Crystal record: Ti2Pt2GeSi (P-4m2)

The starting structure is that of TiPtGe (F-43m), with 1/2 of the Ge replaced by Si in one ordered arrangement.

How was it computed?
PBE: plane-wave DFT (GPAW), gave the structure
G0W0@PBE: many-body GW (ABINIT), at the PBE geometry
PET-MAD-S 1.6+D3(BJ): machine-learned potential, relaxed for itself

Computing times, on virtual CPUs of a shared server
Method | k-points | One run
PBE (GPAW) | 7×7×5 | 2.7 min on 2 CPUs
revTPSS (VASP) | 7×7×5 | not given
r2SCAN0 (VASP) | 4×4×3 | not given
G0W0@PBE (ABINIT) | 3×3×2 | not given
PET-MAD-S 1.6+D3(BJ) | n/a | under 1 s on 1 CPU
One run is the wall time to compute the 6-atom cell from scratch, at fixed geometry with those k-points, plus any analysis of its bands, orbitals and charges, which differs between methods.

The G0W0@PBE gap is rough, as its k-mesh is coarse. Spin-orbit coupling is left out of the properties listed below, though the crystal holds Pt.

Where are the atoms?
The crystal is tetragonal (P-4m2). Its primitive cell in extended XYZ format, in Å:
6
Lattice="4.2016 0 0 0 4.2016 0 0 0 5.9484" pbc="T T T"
Si 0 0 2.974
Ti 0 0 0
Ti 2.101 2.101 2.974
Ge 2.101 2.101 0
Pt 0 2.101 4.419
Pt 2.101 0 1.529

What is known of its stability?
At 0 K, PET-MAD-S 1.6+D3(BJ) finds no imaginary vibration in a supercell of 48 atoms.

What does the calculation predict?
Method | Band gap (eV) | Formation energy (eV/atom) | Volume per atom (Å³) | Bulk modulus (GPa)
PBE | 0.85 | −0.890 | 17.50 | n/a
G0W0@PBE | 1.26 | n/a | n/a | n/a
PET-MAD-S 1.6+D3(BJ) | n/a | −1.001 | 16.92 | 172

In PBE the gap is nearly direct; the valence edge is mainly Ti d; the conduction edge is mainly Ti d. The hybrid r2SCAN0 in the program VASP disagrees on the band gap, giving 2.48 eV.